Relaxed structures: ZrMo3S6Te2

In ZrMo3S6Te2, every Zr atom was replaced by Ti, Sn or Hf. Each began in the structure of ZrMo3S6Te2, and the atoms and the lattice relaxed within its symmetry.

ZrMo3S6Te2 (P3m1), spin-polarized, relaxed in BEEF-vdW (VASP):
{"group": "P3m1", "cell": {"a": 3.385, "c": 26.706}, "sites": [["Mo", "1b", "1/3", "2/3", 0.871], ["Mo", "1c", "2/3", "1/3", 0.1316], ["Mo", "1c", "2/3", "1/3", 0.6344], ["S", "1b", "1/3", "2/3", 0.1864], ["S", "1b", "1/3", "2/3", 0.689], ["S", "1c", "2/3", "1/3", 0.3135], ["S", "1c", "2/3", "1/3", 0.4355], ["S", "1c", "2/3", "1/3", 0.8145], ["S", "1c", "2/3", "1/3", 0.9275], ["Te", "1b", "1/3", "2/3", 0.06], ["Te", "1b", "1/3", "2/3", 0.5626], ["Zr", "1b", "1/3", "2/3", 0.3741]]}

ZrMo3S6Te2 (P3m1), spin-polarized, relaxed in r2SCAN+D3(BJ) (our DFT code):
{"group": "P3m1", "cell": {"a": 3.356, "c": 25.351}, "sites": [["Mo", "1b", "1/3", "2/3", 0.8705], ["Mo", "1c", "2/3", "1/3", 0.1325], ["Mo", "1c", "2/3", "1/3", 0.6367], ["S", "1b", "1/3", "2/3", 0.1899], ["S", "1b", "1/3", "2/3", 0.6939], ["S", "1c", "2/3", "1/3", 0.3081], ["S", "1c", "2/3", "1/3", 0.4359], ["S", "1c", "2/3", "1/3", 0.8114], ["S", "1c", "2/3", "1/3", 0.9296], ["Te", "1b", "1/3", "2/3", 0.0579], ["Te", "1b", "1/3", "2/3", 0.5619], ["Zr", "1b", "1/3", "2/3", 0.3715]]}

ZrMo3S6Te2 (P3m1), spin-polarized, relaxed in HSE06+D3(BJ) (our DFT code):
{"group": "P3m1", "cell": {"a": 3.29, "c": 24.432}, "sites": [["Mo", "1b", "1/3", "2/3", 0.8713], ["Mo", "1c", "2/3", "1/3", 0.132], ["Mo", "1c", "2/3", "1/3", 0.6366], ["S", "1b", "1/3", "2/3", 0.1916], ["S", "1b", "1/3", "2/3", 0.6959], ["S", "1c", "2/3", "1/3", 0.3058], ["S", "1c", "2/3", "1/3", 0.4387], ["S", "1c", "2/3", "1/3", 0.81], ["S", "1c", "2/3", "1/3", 0.9325], ["Te", "1b", "1/3", "2/3", 0.0549], ["Te", "1b", "1/3", "2/3", 0.5592], ["Zr", "1b", "1/3", "2/3", 0.3716]]}

TiMo3S6Te2 (P3m1), relaxed in HSE06+D3(BJ) (our DFT code):
{"group": "P3m1", "cell": {"a": 3.232, "c": 24.322}, "sites": [["Mo", "1b", "1/3", "2/3", 0.8712], ["Mo", "1c", "2/3", "1/3", 0.1345], ["Mo", "1c", "2/3", "1/3", 0.6342], ["S", "1b", "1/3", "2/3", 0.1952], ["S", "1b", "1/3", "2/3", 0.6947], ["S", "1c", "2/3", "1/3", 0.3108], ["S", "1c", "2/3", "1/3", 0.4338], ["S", "1c", "2/3", "1/3", 0.809], ["S", "1c", "2/3", "1/3", 0.9333], ["Te", "1b", "1/3", "2/3", 0.056], ["Te", "1b", "1/3", "2/3", 0.5555], ["Ti", "1b", "1/3", "2/3", 0.3717]]}

SnMo3S6Te2 (P3m1), relaxed in rVV10 (our DFT code):
{"group": "P3m1", "cell": {"a": 3.423, "c": 25.379}, "sites": [["Mo", "1b", "1/3", "2/3", 0.8711], ["Mo", "1c", "2/3", "1/3", 0.1337], ["Mo", "1c", "2/3", "1/3", 0.6364], ["S", "1b", "1/3", "2/3", 0.1916], ["S", "1b", "1/3", "2/3", 0.6941], ["S", "1c", "2/3", "1/3", 0.3053], ["S", "1c", "2/3", "1/3", 0.4366], ["S", "1c", "2/3", "1/3", 0.8114], ["S", "1c", "2/3", "1/3", 0.9307], ["Sn", "1b", "1/3", "2/3", 0.3705], ["Te", "1b", "1/3", "2/3", 0.058], ["Te", "1b", "1/3", "2/3", 0.5606]]}

SnMo3S6Te2 (P3m1), relaxed in BEEF-vdW (VASP):
{"group": "P3m1", "cell": {"a": 3.399, "c": 26.739}, "sites": [["Mo", "1b", "1/3", "2/3", 0.8723], ["Mo", "1c", "2/3", "1/3", 0.1312], ["Mo", "1c", "2/3", "1/3", 0.6347], ["S", "1b", "1/3", "2/3", 0.186], ["S", "1b", "1/3", "2/3", 0.6893], ["S", "1c", "2/3", "1/3", 0.3113], ["S", "1c", "2/3", "1/3", 0.4347], ["S", "1c", "2/3", "1/3", 0.816], ["S", "1c", "2/3", "1/3", 0.9285], ["Sn", "1b", "1/3", "2/3", 0.3726], ["Te", "1b", "1/3", "2/3", 0.06], ["Te", "1b", "1/3", "2/3", 0.5634]]}

SnMo3S6Te2 (P3m1), relaxed in HSE06+D3(BJ) (our DFT code):
{"group": "P3m1", "cell": {"a": 3.299, "c": 24.363}, "sites": [["Mo", "1b", "1/3", "2/3", 0.8719], ["Mo", "1c", "2/3", "1/3", 0.1329], ["Mo", "1c", "2/3", "1/3", 0.6354], ["S", "1b", "1/3", "2/3", 0.1927], ["S", "1b", "1/3", "2/3", 0.6951], ["S", "1c", "2/3", "1/3", 0.3049], ["S", "1c", "2/3", "1/3", 0.4384], ["S", "1c", "2/3", "1/3", 0.8106], ["S", "1c", "2/3", "1/3", 0.9331], ["Sn", "1b", "1/3", "2/3", 0.3711], ["Te", "1b", "1/3", "2/3", 0.0557], ["Te", "1b", "1/3", "2/3", 0.5582]]}

HfMo3S6Te2 (P3m1), relaxed in BEEF-vdW (VASP):
{"group": "P3m1", "cell": {"a": 3.377, "c": 26.755}, "sites": [["Hf", "1b", "1/3", "2/3", 0.3738], ["Mo", "1b", "1/3", "2/3", 0.8713], ["Mo", "1c", "2/3", "1/3", 0.1316], ["Mo", "1c", "2/3", "1/3", 0.6343], ["S", "1b", "1/3", "2/3", 0.1865], ["S", "1b", "1/3", "2/3", 0.689], ["S", "1c", "2/3", "1/3", 0.3141], ["S", "1c", "2/3", "1/3", 0.4344], ["S", "1c", "2/3", "1/3", 0.8148], ["S", "1c", "2/3", "1/3", 0.9277], ["Te", "1b", "1/3", "2/3", 0.06], ["Te", "1b", "1/3", "2/3", 0.5625]]}

HfMo3S6Te2 (P3m1), relaxed in HSE06+D3(BJ) (our DFT code):
{"group": "P3m1", "cell": {"a": 3.286, "c": 24.454}, "sites": [["Hf", "1b", "1/3", "2/3", 0.3714], ["Mo", "1b", "1/3", "2/3", 0.8714], ["Mo", "1c", "2/3", "1/3", 0.1319], ["Mo", "1c", "2/3", "1/3", 0.6367], ["S", "1b", "1/3", "2/3", 0.1915], ["S", "1b", "1/3", "2/3", 0.696], ["S", "1c", "2/3", "1/3", 0.3062], ["S", "1c", "2/3", "1/3", 0.4378], ["S", "1c", "2/3", "1/3", 0.8101], ["S", "1c", "2/3", "1/3", 0.9326], ["Te", "1b", "1/3", "2/3", 0.0548], ["Te", "1b", "1/3", "2/3", 0.5593]]}

TiMo3S6Te2 (P3m1), held on the lattice of ZrMo3S6Te2, spin-polarized, relaxed in rVV10 (our DFT code):
{"group": "P3m1", "cell": {"a": 3.408, "c": 25.454}, "sites": [["Mo", "1b", "1/3", "2/3", 0.8701], ["Mo", "1c", "2/3", "1/3", 0.1363], ["Mo", "1c", "2/3", "1/3", 0.6336], ["S", "1b", "1/3", "2/3", 0.194], ["S", "1b", "1/3", "2/3", 0.6911], ["S", "1c", "2/3", "1/3", 0.3134], ["S", "1c", "2/3", "1/3", 0.4316], ["S", "1c", "2/3", "1/3", 0.8104], ["S", "1c", "2/3", "1/3", 0.9299], ["Te", "1b", "1/3", "2/3", 0.0603], ["Te", "1b", "1/3", "2/3", 0.5574], ["Ti", "1b", "1/3", "2/3", 0.3719]]}

TiMo3S6Te2 (P3m1), held on the lattice of ZrMo3S6Te2, spin-polarized, relaxed in BEEF-vdW (VASP):
{"group": "P3m1", "cell": {"a": 3.385, "c": 26.71}, "sites": [["Mo", "1b", "1/3", "2/3", 0.8696], ["Mo", "1c", "2/3", "1/3", 0.1352], ["Mo", "1c", "2/3", "1/3", 0.631], ["S", "1b", "1/3", "2/3", 0.19], ["S", "1b", "1/3", "2/3", 0.6856], ["S", "1c", "2/3", "1/3", 0.3196], ["S", "1c", "2/3", "1/3", 0.4318], ["S", "1c", "2/3", "1/3", 0.8131], ["S", "1c", "2/3", "1/3", 0.9261], ["Te", "1b", "1/3", "2/3", 0.0636], ["Te", "1b", "1/3", "2/3", 0.5592], ["Ti", "1b", "1/3", "2/3", 0.3752]]}

TiMo3S6Te2 (P3m1), held on the lattice of ZrMo3S6Te2, spin-polarized, relaxed in r2SCAN+D3(BJ) (our DFT code):
{"group": "P3m1", "cell": {"a": 3.356, "c": 25.352}, "sites": [["Mo", "1b", "1/3", "2/3", 0.8701], ["Mo", "1c", "2/3", "1/3", 0.1357], ["Mo", "1c", "2/3", "1/3", 0.6336], ["S", "1b", "1/3", "2/3", 0.1931], ["S", "1b", "1/3", "2/3", 0.6908], ["S", "1c", "2/3", "1/3", 0.3138], ["S", "1c", "2/3", "1/3", 0.4312], ["S", "1c", "2/3", "1/3", 0.8109], ["S", "1c", "2/3", "1/3", 0.9292], ["Te", "1b", "1/3", "2/3", 0.061], ["Te", "1b", "1/3", "2/3", 0.5587], ["Ti", "1b", "1/3", "2/3", 0.372]]}

TiMo3S6Te2 (P3m1), held on the lattice of ZrMo3S6Te2, spin-polarized, relaxed in HSE06+D3(BJ) (our DFT code):
{"group": "P3m1", "cell": {"a": 3.29, "c": 24.428}, "sites": [["Mo", "1b", "1/3", "2/3", 0.8713], ["Mo", "1c", "2/3", "1/3", 0.1344], ["Mo", "1c", "2/3", "1/3", 0.634], ["S", "1b", "1/3", "2/3", 0.1941], ["S", "1b", "1/3", "2/3", 0.6934], ["S", "1c", "2/3", "1/3", 0.3116], ["S", "1c", "2/3", "1/3", 0.4331], ["S", "1c", "2/3", "1/3", 0.8099], ["S", "1c", "2/3", "1/3", 0.9326], ["Te", "1b", "1/3", "2/3", 0.0572], ["Te", "1b", "1/3", "2/3", 0.5565], ["Ti", "1b", "1/3", "2/3", 0.3718]]}
